Computed properties of CaYIr2Rh2 (Imm2)

This crystal was modelled from CaYIr4 (F-43m) by replacing 50% of the Ir by Rh in an ordered pattern.

r2SCAN: meta-GGA DFT (our DFT code), gave the structure
HSE06: hybrid DFT (our DFT code), relaxed for itself
PBEsol: plane-wave DFT (our DFT code), relaxed for itself
PET-OMAD-S: machine-learned potential, relaxed for itself

Computing times, on virtual CPUs of a shared AMD EPYC server
Method | k-points | One run
r2SCAN (our DFT code) | 8×8×8 | 90 s on 1 CPU
r2SCAN (VASP) | 8×8×8 | not given
PBEsol (our DFT code) | 8×8×8 | 57 s on 1 CPU
r2SCAN+SOC (our DFT code) | 8×8×8 | 2.1 min on 2 CPUs
HSE06 (our DFT code) | 7×7×7 | 2.2 min on 4 CPUs
PET-OMAD-S | n/a | under 1 s on 1 CPU
PBEsol+DMFT (w2dynamics) | 8×8×8 | not given
One run is the wall time to compute the 6-atom cell from scratch, at fixed geometry with those k-points, plus any analysis of its bands, orbitals and charges, which differs between methods. DMFT's k-points and times are for primitive cells, which can have fewer atoms, and one run covers its bands and all the iterations of its loop.

HSE06 tends to make a metal's bands too wide and its moments too large, so a GGA is often nearer to measurement. The density of states is a broadened average over interpolated bands, and can be 20% or more from the value at the Fermi level itself.

{"space_group": "Imm2 (No. 44)", "abc_angstrom": [5.249, 5.335, 7.572], "angles": [90, 90, 90], "sites": [["Ca", "2a", 0, 0, 0.9992], ["Y", "2b", 0.5, 0, 0.2527], ["Ir", "4c", 0.2499, 0, 0.6247], ["Rh", "4d", 0, 0.2503, 0.3744]]}

At 0 K, r2SCAN finds no imaginary vibration at the zone centre. Its r2SCAN energy of mixing from CaYIr4 and CaYRh4 in the F-43m structure is −10 meV/atom.

Property | Method and value
Formation energy (eV/atom) | r2SCAN gives −0.683, HSE06 gives −0.694, PBEsol gives −0.597, PET-OMAD-S gives −0.593
Volume per atom (Å³) | r2SCAN gives 17.67, HSE06 gives 17.53, PBEsol gives 17.33, PET-OMAD-S gives 17.30
Bulk modulus (GPa) | PBEsol gives 180, PET-OMAD-S gives 166
Density of states within 0.4 eV of E_F (states/eV per atom) | r2SCAN gives 0.73, HSE06 gives 0.50, PBEsol gives 0.78
Shear modulus (GPa) | PBEsol gives 73, PET-OMAD-S gives 70
Debye temperature from elasticity (K) | PBEsol gives 324, PET-OMAD-S gives 319

It has no band gap in r2SCAN, and the states at the Fermi level are mainly Ir d and Rh d. It has none in HSE06 either. Dynamical mean-field theory (PBEsol+DMFT in w2dynamics; U = 4.5 eV and J = 0.67 eV on Rh d) describes the paramagnet at 600 K. Such results depend on U and J. The paramagnet is a Fermi liquid. It has a mass enhancement of 1.1 and no large unscreened d moment.